Relaxed structures: Cu5Al

Films of Cu5Al with (001) faces were cut to different thicknesses. Each has the bulk's composition, and bare surfaces. Indices refer to the conventional cell of the ordered crystal (P2/m). On the cubic axes of the simpler crystal in which Al and Cu aren't told apart, (001) is of the type {111}. The in-plane lattice was held at the bulk's, and all atoms relaxed.

The (001) surface of Cu5Al (P2/m), 6.3 Å film, relaxed in PBE (Quantum ESPRESSO):
6
Lattice="2.6726 0 0 0 4.4023 0 0 0 17.2392" pbc="T T F"
Cu 1.336 1.406 6.528
Cu 0 3.596 6.524
Al 0 2.051 8.62
Cu 1.336 4.252 8.62
Cu 0 0.506 10.715
Cu 1.336 2.695 10.712

The (001) surface of Cu5Al (P2/m), 12.6 Å film, relaxed in PBE (Quantum ESPRESSO):
12
Lattice="2.6726 0 0 0 4.4023 0 0 0 23.5612" pbc="T T F"
Cu 1.336 1.398 6.518
Cu 0 3.597 6.526
Al 0 2.027 8.613
Cu 1.336 4.228 8.642
Cu 0 0.481 10.745
Cu 1.336 2.681 10.733
Cu 1.336 1.12 12.828
Cu 0 3.32 12.816
Al 0 1.775 14.949
Cu 1.336 3.976 14.92
Cu 0 0.205 17.035
Cu 1.336 2.403 17.043

The (001) surface of Cu5Al (P2/m), 19.0 Å film, relaxed in PBE (Quantum ESPRESSO):
18
Lattice="2.6726 0 0 0 4.4023 0 0 0 29.8832" pbc="T T F"
Cu 1.336 1.394 6.498
Cu 0 3.587 6.505
Al 0 2.014 8.599
Cu 1.336 4.217 8.622
Cu 0 0.47 10.734
Cu 1.336 2.674 10.723
Cu 1.336 1.111 12.818
Cu 0 3.31 12.817
Al 0 1.75 14.942
Cu 1.336 3.952 14.942
Cu 0 0.19 17.066
Cu 1.336 2.39 17.065
Cu 0 3.03 19.149
Cu 1.336 0.826 19.16
Al 0 1.487 21.284
Cu 1.336 3.686 21.261
Cu 1.336 2.107 23.385
Cu 0 4.316 23.378
